Relaxed structures: NaAgCl2

In NaAgCl2, every Ag atom was replaced by Li or K. Each began in the structure of NaAgCl2, and the atoms and the lattice relaxed within its symmetry.

NaAgCl2 (R-3m), relaxed in PBE (VASP):
{"group": "R-3m", "cell": {"a": 4.037, "c": 19.206}, "sites": [["Ag", "3a", 0, 0, 0], ["Cl", "6c", 0, 0, 0.2514], ["Na", "3b", 0, 0, 0.5]]}

NaAgCl2 (R-3m), relaxed in LAK (VASP):
{"group": "R-3m", "cell": {"a": 4.007, "c": 19.215}, "sites": [["Ag", "3a", 0, 0, 0], ["Cl", "6c", 0, 0, 0.2478], ["Na", "3b", 0, 0, 0.5]]}

NaAgCl2 (R-3m), relaxed in PBE+D3(BJ) (CP2K):
{"group": "R-3m", "cell": {"a": 3.981, "c": 18.818}, "sites": [["Ag", "3a", 0, 0, 0], ["Cl", "6c", 0, 0, 0.251], ["Na", "3b", 0, 0, 0.5]]}

NaLiCl2 (R-3m), relaxed in PBE (VASP):
{"group": "R-3m", "cell": {"a": 3.822, "c": 18.94}, "sites": [["Cl", "6c", 0, 0, 0.2573], ["Li", "3a", 0, 0, 0], ["Na", "3b", 0, 0, 0.5]]}

NaLiCl2 (R-3m), relaxed in LAK (VASP):
{"group": "R-3m", "cell": {"a": 3.769, "c": 18.648}, "sites": [["Cl", "6c", 0, 0, 0.256], ["Li", "3a", 0, 0, 0], ["Na", "3b", 0, 0, 0.5]]}

NaLiCl2 (R-3m), relaxed in PBE+D3(BJ) (CP2K):
{"group": "R-3m", "cell": {"a": 3.754, "c": 18.645}, "sites": [["Cl", "6c", 0, 0, 0.2577], ["Li", "3a", 0, 0, 0], ["Na", "3b", 0, 0, 0.5]]}

NaKCl2 (R-3m), relaxed in LAK (VASP):
{"group": "R-3m", "cell": {"a": 4.142, "c": 20.659}, "sites": [["Cl", "6c", 0, 0, 0.2402], ["K", "3a", 0, 0, 0], ["Na", "3b", 0, 0, 0.5]]}

NaKCl2 (R-3m), relaxed in PBE+D3(BJ) (CP2K):
{"group": "R-3m", "cell": {"a": 4.177, "c": 20.757}, "sites": [["Cl", "6c", 0, 0, 0.241], ["K", "3a", 0, 0, 0], ["Na", "3b", 0, 0, 0.5]]}

NaKCl2 (R-3m), held on the lattice of NaAgCl2, relaxed in PBE (VASP):
{"group": "R-3m", "cell": {"a": 4.037, "c": 19.207}, "sites": [["Cl", "6c", 0, 0, 0.2397], ["K", "3a", 0, 0, 0], ["Na", "3b", 0, 0, 0.5]]}

NaKCl2 (R-3m), held on the lattice of NaAgCl2, relaxed in LAK (VASP):
{"group": "R-3m", "cell": {"a": 4.006, "c": 19.222}, "sites": [["Cl", "6c", 0, 0, 0.2392], ["K", "3a", 0, 0, 0], ["Na", "3b", 0, 0, 0.5]]}

NaKCl2 (R-3m), held on the lattice of NaAgCl2, relaxed in PBE+D3(BJ) (CP2K):
{"group": "R-3m", "cell": {"a": 3.981, "c": 18.82}, "sites": [["Cl", "6c", 0, 0, 0.2399], ["K", "3a", 0, 0, 0], ["Na", "3b", 0, 0, 0.5]]}
